Computed properties of Zn7S2Se3Te2 (R3m)

Zn7S2Se3Te2 was modelled from Cd7S2Se3Te2 (R3m; itself made from CdSe by substitution) by replacing Cd by Zn.

Our DFT code relaxed the cell in r2SCAN, with our DFT code's soft PAW datasets, plane waves to 500 eV, Gaussian smearing of 0.02 eV. That geometry also served for the hybrid HSE06 (our DFT code).

Computing times, on virtual CPUs of a shared AMD EPYC server
Method | k-points | One run
r2SCAN (our DFT code) | 7×7×7 | 3.5 min on 2 CPUs
HSE06 (our DFT code) | 4×4×4 | 71 s on 4 CPUs
HSEsol+SOC (our DFT code) | 4×4×4 | 5.8 min on 16 CPUs
One run is the wall time to compute the 14-atom cell from scratch, at fixed geometry with those k-points, plus any analysis of its bands, orbitals and charges, which differs between methods.

Spin-orbit coupling is left out of the properties listed below, though the crystal holds Te. The formation energy's elemental references include the S8 molecule. For the thermal conductivity, force constants were fitted to randomly displaced supercells, with k-meshes of their own, for the phonons' Boltzmann equation with three-phonon, four-phonon and isotope scattering. The crystal is perfect, ordered and at its 0 K volume, and conduction and scattering by electrons are left out. With r2SCAN or PBEsol, half of about 90 measured crystals came within a fifth and nine in ten within a factor of 2, not counting the softest and most anharmonic, for which no value is given. Where no program gave Born charges under r2SCAN, PBEsol's were used, which in eleven tests changed a value by up to 4%. A random alloy can conduct several times less than an ordered one, and tens of times less if its masses differ widely. A learned potential lacks long-range dipole forces, and is typically 10 to 25% from DFT.

Trigonal, R3m (No. 160, hexagonal axes), with a = 4.046 Å, c = 69.362 Å
S 3a (0, 0, 0.6102), 3a (0, 0, 0.7472)
Se 3a (0, 0, 0.3218), 3a (0, 0, 0.1786), 3a (0, 0, 0.0353)
Zn 3a (0, 0, 0.9999), 3a (0, 0, 0.2864), 3a (0, 0, 0.5767), 3a (0, 0, 0.8568), 3a (0, 0, 0.1434), 3a (0, 0, 0.4236), 3a (0, 0, 0.7136)
Te 3a (0, 0, 0.8948), 3a (0, 0, 0.4616)

At 0 K, r2SCAN finds no imaginary vibration at the zone centre.

Property | Method and value
Band gap (eV) | r2SCAN gives 0.84, HSE06 gives 1.34
Formation energy (eV/atom) | r2SCAN gives −0.761
Volume per atom (Å³) | r2SCAN gives 23.41
Mean lattice thermal conductivity at 300 K (W/(m K)) | r2SCAN gives 8.97

In r2SCAN the gap is direct; the valence edge is mainly Te p; the conduction edge is mainly Zn s. PBEsol in our DFT code disagrees on the band gap, giving 0.31 eV. AM05 in the program VASP disagrees on the band gap, giving 0.36 eV.